Relaxed structures: TaRh2

The outermost plane of Rh on both faces of a (001) film of TaRh2 was replaced by Co, Ni or Ir. The film has 18 atoms in its cell. They relaxed, at the in-plane lattice that an earlier step gave it.

A (001) film of TaRh2, about 12 Å thick, relaxed in PBEsol:
18
Lattice="5.4585 0 0 0 3.9428 0 0 0 24.1017" pbc="T T F"
Rh 0.736 0.986 6.653
Ta 3.537 0.986 6.882
Rh 2.172 2.957 7.767
Rh 4.899 2.957 7.935
Ta 0.89 0.986 9.141
Rh 3.576 0.986 9.384
Rh 1.96 2.957 10.622
Ta 4.627 2.957 10.831
Rh 0.563 0.986 11.953
Rh 3.293 0.986 12.149
Ta 1.898 2.957 13.271
Rh 4.689 2.957 13.48
Rh 0.847 0.986 14.718
Ta 3.619 0.986 14.961
Rh 2.17 2.957 16.167
Rh 4.902 2.957 16.335
Ta 0.808 0.986 17.22
Rh 3.465 0.986 17.449

A (001) film of TaRh2, about 12 Å thick, relaxed in r2SCAN:
18
Lattice="5.4585 0 0 0 3.9428 0 0 0 24.1017" pbc="T T F"
Rh 0.739 0.986 6.605
Ta 3.548 0.986 6.85
Rh 2.188 2.957 7.719
Rh 4.91 2.957 7.905
Ta 0.891 0.986 9.108
Rh 3.583 0.986 9.365
Rh 1.944 2.957 10.602
Ta 4.617 2.957 10.83
Rh 0.542 0.986 11.941
Rh 3.271 0.986 12.161
Ta 1.887 2.957 13.271
Rh 4.673 2.957 13.5
Rh 0.854 0.986 14.736
Ta 3.62 0.986 14.994
Rh 2.18 2.957 16.196
Rh 4.917 2.957 16.383
Ta 0.819 0.986 17.251
Rh 3.469 0.986 17.496

A (001) film of TaRh2, about 12 Å thick, with Co for the outermost Rh, relaxed in PBEsol:
18
Lattice="5.4585 0 0 0 3.9428 0 0 0 23.7968" pbc="T T F"
Co 0.745 0.986 6.67
Ta 3.546 0.986 6.74
Rh 2.157 2.957 7.597
Rh 4.91 2.957 7.747
Ta 0.881 0.986 8.99
Rh 3.573 0.986 9.222
Rh 1.961 2.957 10.473
Ta 4.624 2.957 10.682
Rh 0.563 0.986 11.802
Rh 3.293 0.986 11.995
Ta 1.895 2.957 13.115
Rh 4.69 2.957 13.323
Rh 0.844 0.986 14.575
Ta 3.61 0.986 14.807
Rh 2.181 2.957 16.05
Rh 4.886 2.957 16.2
Ta 0.817 0.986 17.057
Co 3.475 0.986 17.127

A (001) film of TaRh2, about 12 Å thick, with Co for the outermost Rh, relaxed in r2SCAN:
18
Lattice="5.4585 0 0 0 3.9428 0 0 0 23.7968" pbc="T T F"
Co 0.752 0.986 6.63
Ta 3.557 0.986 6.706
Rh 2.17 2.957 7.549
Rh 4.918 2.957 7.711
Ta 0.881 0.986 8.959
Rh 3.582 0.986 9.201
Rh 1.945 2.957 10.452
Ta 4.613 2.957 10.682
Rh 0.542 0.986 11.791
Rh 3.271 0.986 12.006
Ta 1.884 2.957 13.114
Rh 4.674 2.957 13.345
Rh 0.853 0.986 14.596
Ta 3.61 0.986 14.838
Rh 2.189 2.957 16.086
Rh 4.899 2.957 16.248
Ta 0.828 0.986 17.091
Co 3.481 0.986 17.167

A (001) film of TaRh2, about 12 Å thick, with Ni for the outermost Rh, relaxed in PBEsol:
18
Lattice="5.4585 0 0 0 3.9428 0 0 0 23.7968" pbc="T T F"
Ni 0.763 0.986 6.624
Ta 3.544 0.986 6.753
Rh 2.165 2.957 7.579
Rh 4.923 2.957 7.743
Ta 0.88 0.986 9.012
Rh 3.576 0.986 9.209
Rh 1.939 2.957 10.469
Ta 4.608 2.957 10.693
Rh 0.562 0.986 11.805
Rh 3.291 0.986 11.991
Ta 1.879 2.957 13.103
Rh 4.668 2.957 13.327
Rh 0.847 0.986 14.588
Ta 3.61 0.986 14.785
Rh 2.194 2.957 16.054
Rh 4.894 2.957 16.217
Ta 0.815 0.986 17.044
Ni 3.493 0.986 17.173

A (001) film of TaRh2, about 12 Å thick, with Ni for the outermost Rh, relaxed in r2SCAN:
18
Lattice="5.4585 0 0 0 3.9428 0 0 0 23.7968" pbc="T T F"
Ni 0.773 0.986 6.582
Ta 3.556 0.986 6.721
Rh 2.179 2.957 7.53
Rh 4.933 2.957 7.704
Ta 0.88 0.986 8.981
Rh 3.585 0.986 9.188
Rh 1.921 2.957 10.448
Ta 4.595 2.957 10.694
Rh 0.539 0.986 11.795
Rh 3.268 0.986 12.002
Ta 1.866 2.957 13.102
Rh 4.65 2.957 13.349
Rh 0.856 0.986 14.609
Ta 3.609 0.986 14.816
Rh 2.204 2.957 16.092
Rh 4.908 2.957 16.267
Ta 0.826 0.986 17.076
Ni 3.502 0.986 17.215

A (001) film of TaRh2, about 12 Å thick, with Ir for the outermost Rh, relaxed in PBEsol:
18
Lattice="5.4585 0 0 0 3.9428 0 0 0 23.7968" pbc="T T F"
Ir 0.746 0.986 6.522
Ta 3.53 0.986 6.694
Rh 2.164 2.957 7.604
Rh 4.891 2.957 7.749
Ta 0.892 0.986 9.017
Rh 3.581 0.986 9.213
Rh 1.963 2.957 10.475
Ta 4.623 2.957 10.671
Rh 0.569 0.986 11.81
Rh 3.298 0.986 11.987
Ta 1.894 2.957 13.126
Rh 4.692 2.957 13.322
Rh 0.852 0.986 14.584
Ta 3.621 0.986 14.78
Rh 2.162 2.957 16.048
Rh 4.894 2.957 16.193
Ta 0.801 0.986 17.103
Ir 3.475 0.986 17.275

A (001) film of TaRh2, about 12 Å thick, with Ir for the outermost Rh, relaxed in r2SCAN:
18
Lattice="5.4585 0 0 0 3.9428 0 0 0 23.7968" pbc="T T F"
Ir 0.752 0.986 6.477
Ta 3.541 0.986 6.663
Rh 2.178 2.957 7.559
Rh 4.9 2.957 7.717
Ta 0.892 0.986 8.984
Rh 3.589 0.986 9.195
Rh 1.947 2.957 10.454
Ta 4.613 2.957 10.671
Rh 0.548 0.986 11.798
Rh 3.278 0.986 11.999
Ta 1.884 2.957 13.126
Rh 4.676 2.957 13.342
Rh 0.86 0.986 14.602
Ta 3.621 0.986 14.813
Rh 2.171 2.957 16.08
Rh 4.907 2.957 16.238
Ta 0.811 0.986 17.134
Ir 3.482 0.986 17.32
